Relaxed structures: Ni2TeSe3

The Se and Te atoms of Ni2TeSe3 were arranged in different patterns on the sites that they share. All patterns used one cell of 12 atoms with 8 of these sites, and the atoms and the lattice relaxed.

Ni2TeSe3 (R-3m), relaxed in rev-vdW-DF2 (VASP):
{"group": "R-3m", "cell": {"a": 7.135, "c": 16.35}, "sites": [["Ni", "3a", 0, 0, 0], ["Ni", "9e", 0, 0.5, 0], ["Se", "18h", 0.0034, 0.5017, 0.2584], ["Te", "6c", 0, 0, 0.2397]]}

Ni2TeSe3 (Pm), relaxed in r2SCAN+D3(BJ) (VASP):
{"group": "Pm", "cell": {"a": 5.018, "b": 3.618, "c": 6.269, "beta": 90.42}, "sites": [["Ni", "1a", 0.0038, 0, 0.0075], ["Ni", "1b", 0.0097, 0.5, 0.4921], ["Se", "1a", 0.2573, 0, 0.3384], ["Se", "1b", 0.2303, 0.5, 0.834], ["Se", "1b", 0.7682, 0.5, 0.1665], ["Te", "1a", 0.7306, 0, 0.6614]]}

Ni2TeSe3 (Pm), relaxed in rev-vdW-DF2 (VASP):
{"group": "Pm", "cell": {"a": 4.956, "b": 3.655, "c": 6.322, "beta": 90.27}, "sites": [["Ni", "1a", 0.9972, 0, 0.008], ["Ni", "1b", 0.9889, 0.5, 0.4917], ["Se", "1a", 0.7379, 0, 0.3338], ["Se", "1b", 0.2388, 0.5, 0.1696], ["Se", "1b", 0.7642, 0.5, 0.8318], ["Te", "1a", 0.273, 0, 0.6651]]}

Ni2TeSe3 (C2/m), relaxed in rev-vdW-DF2 (VASP):
{"group": "C2/m", "cell": {"a": 9.906, "b": 7.294, "c": 8.027, "beta": 127.91}, "sites": [["Ni", "4h", 0, 0.2612, 0.5], ["Ni", "4i", 0.243, 0.5, 0.9923], ["Se", "4i", 0.0488, 0.5, 0.3343], ["Se", "8j", 0.2161, 0.2497, 0.1695], ["Te", "4i", 0.0533, 0, 0.333]]}
